Monoclinic LiBiCl4 from first principles

The starting structure is that of CdCl2 (R-3m), with Cd replaced by equal parts of Li and Bi in one ordered arrangement.

Method
Structure relaxed by PBE+D3(BJ) in the program GPAW. Also run on that structure: the hybrid HSE06 (VASP), r2SCAN+D3(BJ) (VASP) and RPBE+D3 (VASP).

Computing times, on virtual CPUs of a shared server
Method | k-points | One run
PBE+D3(BJ) (GPAW) | 7×7×4 | 2.7 min on 2 CPUs
RPBE+D3 (VASP) | 7×7×4 | not given
r2SCAN+D3(BJ) (VASP) | 7×7×4 | not given
HSE06 (VASP) | 4×4×2 | not given
One run is the wall time to compute the 6-atom cell from scratch, at fixed geometry with those k-points, plus any analysis of its bands, orbitals and charges, which differs between methods.

Spin-orbit coupling is left out of the properties listed below, though the crystal holds Bi. In RPBE+D3, the conduction edge lies off the points of symmetry and was only roughly located, which at times puts the electron mass 10% or more off.

Structure
{"space_group": "C2/m (No. 12)", "abc_angstrom": [11.888, 3.922, 6.627], "angles": [90, 99.83, 90], "sites": [["Li", "2c", 0, 0, 0.5], ["Cl", "4i", 0.1313, 0, 0.8628], ["Cl", "4i", 0.6174, 0, 0.3824], ["Bi", "2b", 0, 0.5, 0]]}

Li has 6 Cl at 2.60 to 2.63 Å; Bi has 6 Cl at 2.68 to 2.76 Å.

Stability
At 0 K, PBE+D3(BJ) finds no imaginary vibration at the zone centre.

Properties
Property | Method and value
Band gap (eV) | PBE+D3(BJ) gives 2.80, HSE06 gives 3.72, r2SCAN+D3(BJ) gives 3.19, RPBE+D3 gives 2.95
Formation energy (eV/atom) | PBE+D3(BJ) gives −1.371
Volume per atom (Å³) | PBE+D3(BJ) gives 25.37
Bulk modulus (GPa) | PBE+D3(BJ) gives 17
Harmonic-mean electron mass (m_e) | RPBE+D3 gives 0.813
Shear modulus (GPa) | PBE+D3(BJ) gives 9
Highest TO phonon at Γ (cm⁻¹) | PBE+D3(BJ) gives 271

In PBE+D3(BJ) the gap is indirect; the valence edge is mainly Cl p; the conduction edge is mainly Bi p.